Relaxed structures: BaSrHfTiO6

Biaxial strain was applied to BaSrHfTiO6 in the (001) plane. Positive strain is tensile. The atoms and the rest of the lattice relaxed, so that the only stress is the imposed one.

BaSrHfTiO6 (P4/nmm), -0.75% biaxial strain in the (001) plane, relaxed in PBEsol (VASP):
{"group": "P4/nmm", "origin": 2, "cell": {"a": 5.687, "c": 8.069}, "sites": [["Ba", "2c", 0.25, 0.25, 0.2567], ["Hf", "2a", 0.25, 0.75, 0], ["O", "4d", 0, 0, 0], ["O", "4e", 0, 0, 0.5], ["O", "4f", 0.25, 0.75, 0.2597], ["Sr", "2c", 0.25, 0.25, 0.735], ["Ti", "2b", 0.25, 0.75, 0.5]]}

BaSrHfTiO6 (P4/nmm), -1.5% biaxial strain in the (001) plane, relaxed in PBEsol (VASP):
{"group": "P4/nmm", "origin": 2, "cell": {"a": 5.644, "c": 8.104}, "sites": [["Ba", "2c", 0.25, 0.25, 0.2567], ["Hf", "2a", 0.25, 0.75, 0], ["O", "4d", 0, 0, 0], ["O", "4e", 0, 0, 0.5], ["O", "4f", 0.25, 0.75, 0.2596], ["Sr", "2c", 0.25, 0.25, 0.7353], ["Ti", "2b", 0.25, 0.75, 0.5]]}

BaSrHfTiO6 (P4/nmm), -2.25% biaxial strain in the (001) plane, relaxed in PBEsol (VASP):
{"group": "P4/nmm", "origin": 2, "cell": {"a": 5.601, "c": 8.139}, "sites": [["Ba", "2c", 0.25, 0.25, 0.2566], ["Hf", "2a", 0.25, 0.75, 0], ["O", "4d", 0, 0, 0], ["O", "4e", 0, 0, 0.5], ["O", "4f", 0.25, 0.75, 0.2595], ["Sr", "2c", 0.25, 0.25, 0.7356], ["Ti", "2b", 0.25, 0.75, 0.5]]}

BaSrHfTiO6 (P4/nmm), -2.25% biaxial strain in the (001) plane, other dimensions held, relaxed in PBEsol (VASP):
{"group": "P4/nmm", "origin": 2, "cell": {"a": 5.601, "c": 8.037}, "sites": [["Ba", "2c", 0.25, 0.25, 0.2565], ["Hf", "2a", 0.25, 0.75, 0], ["O", "4d", 0, 0, 0], ["O", "4e", 0, 0, 0.5], ["O", "4f", 0.25, 0.75, 0.2594], ["Sr", "2c", 0.25, 0.25, 0.7362], ["Ti", "2b", 0.25, 0.75, 0.5]]}
